Relaxed structures: Fe3Co2Ni7

A uniaxial stress strained Fe3Co2Ni7 along [001]. Positive strain is tensile. Indices refer to the conventional cell of the ordered crystal (Amm2). On the cubic axes of the simpler crystal in which Co and Ni aren't told apart, [001] is of the type <110>. The atoms and the rest of the lattice relaxed, so that the only stress is the imposed one.

Fe3Co2Ni7 (Amm2), -1% uniaxial strain along [001], spin-polarized, relaxed in PBEsol (VASP):
{"group": "Amm2", "cell": {"a": 3.485, "b": 14.804, "c": 4.898}, "sites": [["Co", "4e", 0.5, 0.0831, 0.9181], ["Fe", "2a", 0, 0, 0.6749], ["Fe", "4d", 0, 0.1655, 0.1624], ["Ni", "2a", 0, 0, 0.1733], ["Ni", "4d", 0, 0.1668, 0.6641], ["Ni", "4e", 0.5, 0.0837, 0.4188], ["Ni", "4e", 0.5, 0.2496, 0.9125]]}

Fe3Co2Ni7 (Amm2), +1% uniaxial strain along [001], spin-polarized, relaxed in PBEsol (VASP):
{"group": "Amm2", "cell": {"a": 3.44, "b": 14.826, "c": 4.996}, "sites": [["Co", "4e", 0.5, 0.0833, 0.9179], ["Fe", "2a", 0, 0, 0.6744], ["Fe", "4d", 0, 0.1655, 0.1625], ["Ni", "2a", 0, 0, 0.1723], ["Ni", "4d", 0, 0.1667, 0.6646], ["Ni", "4e", 0.5, 0.0836, 0.4186], ["Ni", "4e", 0.5, 0.2497, 0.913]]}

Fe3Co2Ni7 (Amm2), +2% uniaxial strain along [001], spin-polarized, relaxed in PBEsol (VASP):
{"group": "Amm2", "cell": {"a": 3.417, "b": 14.837, "c": 5.046}, "sites": [["Co", "4e", 0.5, 0.0833, 0.9178], ["Fe", "2a", 0, 0, 0.6741], ["Fe", "4d", 0, 0.1656, 0.1626], ["Ni", "2a", 0, 0, 0.1718], ["Ni", "4d", 0, 0.1667, 0.6649], ["Ni", "4e", 0.5, 0.0836, 0.4185], ["Ni", "4e", 0.5, 0.2498, 0.9132]]}

Fe3Co2Ni7 (Amm2), +2% uniaxial strain along [001], other dimensions held, spin-polarized, relaxed in PBEsol (VASP):
{"group": "Amm2", "cell": {"a": 3.462, "b": 14.815, "c": 5.046}, "sites": [["Co", "4e", 0.5, 0.0832, 0.9179], ["Fe", "2a", 0, 0, 0.6747], ["Fe", "4d", 0, 0.1655, 0.1624], ["Ni", "2a", 0, 0, 0.1725], ["Ni", "4d", 0, 0.1667, 0.6646], ["Ni", "4e", 0.5, 0.0836, 0.4186], ["Ni", "4e", 0.5, 0.2498, 0.9129]]}
